Relaxed structures: Sc8AsP3Sb4

In Sc8AsP3Sb4, every Sc atom was replaced by Y, Er or Lu. Each began in the structure of Sc8AsP3Sb4, and the atoms and the lattice relaxed within its symmetry.

Sc8AsP3Sb4 (I4/mmm), relaxed in PBEsol+SOC (our DFT code):
{"group": "I4/mmm", "cell": {"a": 7.871, "c": 11.144}, "sites": [["As", "2a", 0, 0, 0], ["P", "2b", 0, 0, 0.5], ["P", "4c", 0, 0.5, 0], ["Sb", "8f", 0.25, 0.25, 0.25], ["Sc", "4d", 0, 0.5, 0.25], ["Sc", "4e", 0, 0, 0.2541], ["Sc", "8h", 0.2471, 0.2471, 0.5]]}

Y8AsP3Sb4 (I4/mmm), relaxed in PBEsol (VASP):
{"group": "I4/mmm", "cell": {"a": 8.335, "c": 11.806}, "sites": [["As", "2a", 0, 0, 0], ["P", "2b", 0, 0, 0.5], ["P", "4c", 0, 0.5, 0], ["Sb", "8f", 0.25, 0.25, 0.25], ["Y", "4d", 0, 0.5, 0.25], ["Y", "4e", 0, 0, 0.253], ["Y", "8h", 0.2477, 0.2477, 0.5]]}

Y8AsP3Sb4 (I4/mmm), relaxed in PBEsol+SOC (our DFT code):
{"group": "I4/mmm", "cell": {"a": 8.333, "c": 11.801}, "sites": [["As", "2a", 0, 0, 0], ["P", "2b", 0, 0, 0.5], ["P", "4c", 0, 0.5, 0], ["Sb", "8f", 0.25, 0.25, 0.25], ["Y", "4d", 0, 0.5, 0.25], ["Y", "4e", 0, 0, 0.253], ["Y", "8h", 0.2477, 0.2477, 0.5]]}

Y8AsP3Sb4 (I4/mmm), relaxed in r2SCAN+SOC (our DFT code):
{"group": "I4/mmm", "cell": {"a": 8.453, "c": 11.971}, "sites": [["As", "2b", 0, 0, 0.5], ["P", "2a", 0, 0, 0], ["P", "4c", 0, 0.5, 0], ["Sb", "8f", 0.25, 0.25, 0.25], ["Y", "4d", 0, 0.5, 0.25], ["Y", "4e", 0, 0, 0.2473], ["Y", "8h", 0.248, 0.248, 0]]}

Lu8AsP3Sb4 (I4/mmm), relaxed in PBEsol (VASP):
{"group": "I4/mmm", "cell": {"a": 8.157, "c": 11.55}, "sites": [["As", "2a", 0, 0, 0], ["Lu", "4d", 0, 0.5, 0.25], ["Lu", "4e", 0, 0, 0.2536], ["Lu", "8h", 0.2475, 0.2475, 0.5], ["P", "2b", 0, 0, 0.5], ["P", "4c", 0, 0.5, 0], ["Sb", "8f", 0.25, 0.25, 0.25]]}

Lu8AsP3Sb4 (I4/mmm), relaxed in PBEsol+SOC (our DFT code):
{"group": "I4/mmm", "cell": {"a": 8.137, "c": 11.525}, "sites": [["As", "2a", 0, 0, 0], ["Lu", "4d", 0, 0.5, 0.25], ["Lu", "4e", 0, 0, 0.2535], ["Lu", "8h", 0.2475, 0.2475, 0.5], ["P", "2b", 0, 0, 0.5], ["P", "4c", 0, 0.5, 0], ["Sb", "8f", 0.25, 0.25, 0.25]]}

Lu8AsP3Sb4 (I4/mmm), relaxed in r2SCAN+SOC (our DFT code):
{"group": "I4/mmm", "cell": {"a": 8.243, "c": 11.672}, "sites": [["As", "2a", 0, 0, 0], ["Lu", "4d", 0, 0.5, 0.25], ["Lu", "4e", 0, 0, 0.2532], ["Lu", "8h", 0.2479, 0.2479, 0.5], ["P", "2b", 0, 0, 0.5], ["P", "4c", 0, 0.5, 0], ["Sb", "8f", 0.25, 0.25, 0.25]]}

Lu8AsP3Sb4 (I4/mmm), held on the lattice of Sc8AsP3Sb4, relaxed in r2SCAN (our DFT code):
{"group": "I4/mmm", "cell": {"a": 7.973, "c": 11.291}, "sites": [["As", "2a", 0, 0, 0], ["Lu", "4d", 0, 0.5, 0.25], ["Lu", "4e", 0, 0, 0.253], ["Lu", "8h", 0.2477, 0.2477, 0.5], ["P", "2b", 0, 0, 0.5], ["P", "4c", 0, 0.5, 0], ["Sb", "8f", 0.25, 0.25, 0.25]]}

Lu8AsP3Sb4 (I4/mmm), held on the lattice of Sc8AsP3Sb4, relaxed in PBEsol (VASP):
{"group": "I4/mmm", "cell": {"a": 7.878, "c": 11.153}, "sites": [["As", "2a", 0, 0, 0], ["Lu", "4d", 0, 0.5, 0.25], ["Lu", "4e", 0, 0, 0.2533], ["Lu", "8h", 0.2474, 0.2474, 0.5], ["P", "2b", 0, 0, 0.5], ["P", "4c", 0, 0.5, 0], ["Sb", "8f", 0.25, 0.25, 0.25]]}

Lu8AsP3Sb4 (I4/mmm), held on the lattice of Sc8AsP3Sb4, relaxed in PBEsol+SOC (our DFT code):
{"group": "I4/mmm", "cell": {"a": 7.871, "c": 11.144}, "sites": [["As", "2a", 0, 0, 0], ["Lu", "4d", 0, 0.5, 0.25], ["Lu", "4e", 0, 0, 0.2533], ["Lu", "8h", 0.2474, 0.2474, 0.5], ["P", "2b", 0, 0, 0.5], ["P", "4c", 0, 0.5, 0], ["Sb", "8f", 0.25, 0.25, 0.25]]}

Lu8AsP3Sb4 (I4/mmm), held on the lattice of Sc8AsP3Sb4, relaxed in r2SCAN+SOC (our DFT code):
{"group": "I4/mmm", "cell": {"a": 7.973, "c": 11.289}, "sites": [["As", "2a", 0, 0, 0], ["Lu", "4d", 0, 0.5, 0.25], ["Lu", "4e", 0, 0, 0.253], ["Lu", "8h", 0.2477, 0.2477, 0.5], ["P", "2b", 0, 0, 0.5], ["P", "4c", 0, 0.5, 0], ["Sb", "8f", 0.25, 0.25, 0.25]]}
